Crystal record: Zn2FeH6 (Fm-3m)

This crystal was built from Mg2FeH6 (Fm-3m) by replacing Mg by Zn.

The geometry is from PBEsol (VASP, 520 eV cutoff) under symmetry constraints. Single-point runs followed with the hybrid B3LYP (VASP). Values from r2SCAN (GPAW) follow a separate relaxation.

Computing times, on virtual CPUs of a shared Intel Xeon server
Method | k-points | One run
PBEsol (VASP) | 7×7×7 | not given
r2SCAN (GPAW) | 7×7×7 | 46 s on 2 CPUs
B3LYP (VASP) | 4×4×4 | not given
One run is the wall time to compute the 9-atom cell from scratch, at fixed geometry with those k-points, plus any analysis of its bands, orbitals and charges, which differs between methods.

A machine-learned potential finds that this structure, once disturbed, distorts and gains at least 29 meV per atom. The B3LYP k-mesh misses a band edge, which was reached by a step of 0.25 eV along the PBEsol bands. The properties listed below are for a state with no moment on Fe.

The crystal is cubic (Fm-3m). Its primitive cell in POSCAR format:
Zn2FeH6
1.0
0 3.0851 3.0851
3.0851 0 3.0851
3.0851 3.0851 0
H Zn Fe
6 2 1
Direct
0.7506 0.2494 0.7506
0.2494 0.2494 0.7506
0.7506 0.7506 0.2494
0.2494 0.7506 0.2494
0.2494 0.7506 0.7506
0.7506 0.2494 0.2494
0.25 0.25 0.25
0.75 0.75 0.75
0 0 0

Property | PBEsol | B3LYP | r2SCAN
Band gap (eV) | 2.03 | 4.37 | 2.60
Formation energy (eV/atom) | 0.007 | n/a | 0.117
Volume per atom (Å³) | 6.53 | n/a | 6.67
Mean static permittivity | 89.3 | n/a | n/a
Bulk modulus (GPa) | 109 | n/a | n/a
Harmonic-mean electron mass (m_e) | 0.730 | n/a | 0.781

In PBEsol the gap is direct; the valence edge is mainly Fe d; the conduction edge is mainly Fe d. LDA in the program GPAW has no result, as it didn't converge within the allowed steps.

At 0 K, PBEsol finds it unstable, with imaginary vibration at the zone centre (down to 409i cm⁻¹).